Relaxed structures: IrSn2

In IrSn2, one Sn atom in 16 was replaced by Zn or As. All runs used one cell of 24 atoms, in which the atoms and the lattice relaxed.

Zn substituting for Sn in IrSn2 (Fm-3m), 1 in 16, relaxed in r2SCAN (our DFT code):
{"group": "F-43m", "cell": {"a": 12.681}, "sites": [["Ir", "16e", 0.1248, 0.1248, 0.6248], ["Ir", "16e", 0.126, 0.126, 0.126], ["Sn", "4b", 0, 0, 0.5], ["Sn", "4c", 0.25, 0.25, 0.25], ["Sn", "4d", 0.25, 0.25, 0.75], ["Sn", "24f", 0, 0, 0.2444], ["Sn", "24g", 0.0006, 0.25, 0.75], ["Zn", "4a", 0, 0, 0]]}

Zn substituting for Sn in IrSn2 (Fm-3m), 1 in 16, relaxed in PBEsol (GPAW):
{"group": "F-43m", "cell": {"a": 12.619}, "sites": [["Ir", "16e", 0.1247, 0.1247, 0.6247], ["Ir", "16e", 0.1258, 0.1258, 0.1258], ["Sn", "4b", 0, 0, 0.5], ["Sn", "4c", 0.25, 0.25, 0.25], ["Sn", "4d", 0.25, 0.25, 0.75], ["Sn", "24f", 0, 0, 0.2445], ["Sn", "24g", 0.0005, 0.25, 0.75], ["Zn", "4a", 0, 0, 0]]}

As substituting for Sn in IrSn2 (Fm-3m), 1 in 16, relaxed in r2SCAN (our DFT code):
{"group": "F-43m", "cell": {"a": 12.696}, "sites": [["As", "4a", 0, 0, 0], ["Ir", "16e", 0.123, 0.123, 0.123], ["Ir", "16e", 0.1254, 0.1254, 0.6254], ["Sn", "4b", 0, 0, 0.5], ["Sn", "4c", 0.25, 0.25, 0.25], ["Sn", "4d", 0.25, 0.25, 0.75], ["Sn", "24f", 0, 0, 0.2493], ["Sn", "24g", 0.0001, 0.25, 0.25]]}

As substituting for Sn in IrSn2 (Fm-3m), 1 in 16, relaxed in PBEsol (GPAW):
{"group": "F-43m", "cell": {"a": 12.637}, "sites": [["As", "4a", 0, 0, 0], ["Ir", "16e", 0.1229, 0.1229, 0.1229], ["Ir", "16e", 0.1255, 0.1255, 0.6255], ["Sn", "4b", 0, 0, 0.5], ["Sn", "4c", 0.25, 0.25, 0.25], ["Sn", "4d", 0.25, 0.25, 0.75], ["Sn", "24f", 0, 0, 0.2492], ["Sn", "24g", 0.0002, 0.25, 0.25]]}
